Sc3Rh2In3 (P-62m)

The starting structure is a calculated one, made by putting other elements into a structure from the Materials Project or the Crystallography Open Database and relaxing it with the learned potential PET-OMat.

The geometry is from r2SCAN (our DFT code, 500 eV cutoff) under symmetry constraints. Single-point runs followed with the hybrid HSE06 (our DFT code). Values from PBEsol (our DFT code) and the machine-learned potential PET-OMAD-S follow a separate relaxation.

Computing times, on virtual CPUs of a shared AMD EPYC server
Method | k-points | One run
r2SCAN (our DFT code) | 6×6×12 | 88 s on 1 CPU
r2SCAN (VASP) | 6×6×12 | not given
PBEsol (our DFT code) | 6×6×12 | 47 s on 1 CPU
rMS-RPBEl (VASP) | 6×6×12 | not given
r2SCAN+SOC (our DFT code) | 6×6×12 | 90 s on 2 CPUs
HISS (our DFT code) | 6×6×11 | 78 s on 8 CPUs
HSE06 (our DFT code) | 6×6×11 | 76 s on 8 CPUs
PET-OMAD-S | n/a | under 1 s on 1 CPU
PBEsol+DMFT (w2dynamics) | 10×6×6 | not given
One run is the wall time to compute the 8-atom cell from scratch, at fixed geometry with those k-points, plus any analysis of its bands, orbitals and charges, which differs between methods. DMFT's k-points and times are for primitive cells, which can have fewer atoms, and one run covers its bands and all the iterations of its loop.

HSE06 tends to make a metal's bands too wide and its moments too large, so a GGA is often nearer to measurement. The density of states is a broadened average over interpolated bands, and can be 20% or more from the value at the Fermi level itself. A review of the runs doubts the density of states from HISS (our DFT code) and HSE06 (our DFT code), as the k-mesh, or the interpolation on it, may be too coarse.

The crystal is hexagonal (P-62m). Its primitive cell in fractional coordinates:
a, b, c = 7.459, 7.459, 3.27 Å; α, β, γ = 90°, 90°, 120°
Sc 0 0.5787 0
Sc 0.5787 0 0
Sc 0.4213 0.4213 0
Rh 0.6667 0.3333 0.5
Rh 0.3333 0.6667 0.5
In 0 0.2357 0.5
In 0.2357 0 0.5
In 0.7643 0.7643 0.5

Formation energy (eV/atom): r2SCAN gives −0.768, PBEsol gives −0.697, PET-OMAD-S gives −0.721
Volume per atom (Å³): r2SCAN gives 19.69, PBEsol gives 19.20, PET-OMAD-S gives 19.17
Bulk modulus (GPa): PBEsol gives 103, PET-OMAD-S gives 98
Density of states at E_F (states/eV per atom): r2SCAN gives 0.62, HSE06 gives 0.68, PBEsol gives 0.65
Shear modulus (GPa): PBEsol gives 44, PET-OMAD-S gives 51
Debye temperature from elasticity (K): PBEsol gives 304, PET-OMAD-S gives 324

It has no band gap in r2SCAN. It has none in HISS or HSE06 either. Dynamical mean-field theory (PBEsol+DMFT in w2dynamics; U = 4.5 eV and J = 0.67 eV on Rh d) describes the paramagnet at 600 K. Such results depend on U and J. The paramagnet is a Fermi liquid. It has a mass enhancement of 1.0 and no large unscreened d moment.

At 0 K, PBEsol finds no imaginary vibration at the zone centre.